Relaxed structures: LaYSc2O6

Shear strain was applied to LaYSc2O6 between [11-20] and [0001]. The strain is the decrease of the right angle between them, in hundredths of a radian. Only the atoms relaxed in the strained cells.

LaYSc2O6 (P-3m1), unstable to distortion according to a learned potential, relaxed in PBEsol (Quantum ESPRESSO):
{"group": "P-3m1", "cell": {"a": 3.644, "c": 12.2}, "sites": [["La", "1a", 0, 0, 0], ["O", "2c", 0, 0, 0.2598], ["O", "2d", "1/3", "2/3", 0.0907], ["O", "2d", "1/3", "2/3", 0.4231], ["Sc", "2d", "1/3", "2/3", 0.2582], ["Y", "1b", 0, 0, 0.5]]}

LaYSc2O6 (P-3m1), +1.8% shear strain between [11-20] and [0001], relaxed in PBEsol (Quantum ESPRESSO):
{"group": "P-1", "cell": {"a": 3.644, "b": 3.644, "c": 12.2, "alpha": 90.52, "beta": 90.52, "gamma": 120.0}, "sites": [["La", "1a", 0, 0, 0], ["O", "2i", 0.0013, 0.0014, 0.7402], ["O", "2i", 0.331, 0.6643, 0.4231], ["O", "2i", 0.3355, 0.669, 0.0907], ["Sc", "2i", 0.3319, 0.6653, 0.2582], ["Y", "1b", 0, 0, 0.5]]}

LaYSc2O6 (P-3m1), +3.6% shear strain between [11-20] and [0001], relaxed in PBEsol (Quantum ESPRESSO):
{"group": "P-1", "cell": {"a": 3.644, "b": 3.644, "c": 12.202, "alpha": 91.03, "beta": 91.03, "gamma": 119.99}, "sites": [["La", "1a", 0, 0, 0], ["O", "2i", 0.0026, 0.0031, 0.7401], ["O", "2i", 0.3285, 0.662, 0.4231], ["O", "2i", 0.3376, 0.6713, 0.0908], ["Sc", "2i", 0.3305, 0.6639, 0.2583], ["Y", "1b", 0, 0, 0.5]]}

LaYSc2O6 (P-3m1), +5.4% shear strain between [11-20] and [0001], relaxed in PBEsol (Quantum ESPRESSO):
{"group": "P-1", "cell": {"a": 3.644, "b": 3.644, "c": 12.204, "alpha": 91.55, "beta": 91.55, "gamma": 119.98}, "sites": [["La", "1a", 0, 0, 0], ["O", "2i", 0.0039, 0.0049, 0.7399], ["O", "2i", 0.3261, 0.6597, 0.4231], ["O", "2i", 0.3396, 0.6738, 0.0909], ["Sc", "2i", 0.3288, 0.6623, 0.2583], ["Y", "1b", 0, 0, 0.5]]}
